Magnetic moments of BaCu3Mn4O12 (Im-3)

The starting structure is that of SrFe4Cu3O12 (R-3), with Fe replaced by Mn, and Sr replaced by Ba.

Method
VASP relaxed the atoms and the lattice in PBE+U, with PBE PAW potentials (O, Mn_pv, Cu, Ba_sv_GW), a 520 eV cutoff, Gaussian smearing of 0.05 eV, U = 3.9 eV on Mn d and 4×4×4 k-points along the computed cell's own vectors. r2SCAN was run once at that geometry, with no U, from the same starting spins. The spins are collinear and spin–orbit coupling is left out, so no moment has an orbital part. An atom's moment is the part within a sphere round it, so the atoms' moments needn't add up to the cell's. In a test, such moments on V to Ni lay typically 0.2 to 0.4 μB from measured ordered moments. In a test, a search of spin orders like the one below ended with antiparallel spins for three in four known antiferromagnets, and with parallel ones for seven in eight ferromagnets.

Computing times, on virtual CPUs of a shared server
Method | k-points | Work | Runs | Total CPU time
PBE+U (VASP) | 4×4×4 | 1 cell of 20 atoms, relaxed | 5 | 91 min
r2SCAN (VASP) | 4×4×4 | 1 cell of 20 atoms, fixed geometry | 1 | 15 min
A total includes any relaxation, mostly from another method's geometry, and further runs for band edges, spin states, other properties or references, whose cells and meshes can differ.

In a metal, r2SCAN tends to overstate moments. The PBE+U formation energy is against the pure elements, each relaxed by the same method but with no U on Mn. It includes the fitted corrections of Wang et al. (2021) that the Materials Project uses: −0.687 eV for each O and −1.668 eV for each Mn. In a test on known compounds, such values lay typically 0.05 eV per atom from measured enthalpies, and over 0.18 in one case of ten. It doesn't show whether the crystal is stable against other compounds.

Structure
The crystal is cubic, Im-3 (No. 204), with a = 7.515 Å. These and the sites are of the conventional cell, and the computed one has 20 atoms.

Element | Site | Position | Spin moment in PBE+U (μB) | Spin moment in r2SCAN (μB)
O | 24g | 0, 0.1756, 0.3178 | −0.08 | −0.01
Mn | 8c | 1/4, 1/4, 1/4 | 3.81 | 3.48
Cu | 6b | 0, 0, 1/2 | 0.13 | 0.28
Ba | 2a | 0, 0, 0 | 0.00 | 0.00

Results
Property | Method and value
Net spin moment of the 20-atom cell | PBE+U gives 15.00 μB, r2SCAN gives 15.00 μB
Formation energy | PBE+U gives −1.666 eV/atom
Volume | PBE+U gives 10.61 Å³ per atom

In PBE+U the state given has parallel spins, and no gap or one of under 0.1 eV. Its spins started with sizes of 5 μB on Mn and 1 μB on Cu. The crystal was first relaxed from a start with parallel spins, and two other patterns of signs were then tried at that geometry. The first state is the one given. The nearest other had antiparallel spins that don't cancel, with a net moment of 7.24 μB for this cell, and lay 124 meV per atom of Mn above it. An order that wasn't tried may lie lower. The relaxation kept the symmetry of the atoms and their starting spins. Any distortions of under 0.02 Å were then averaged out. The crystal started in the space group R-3 and ended in Im-3.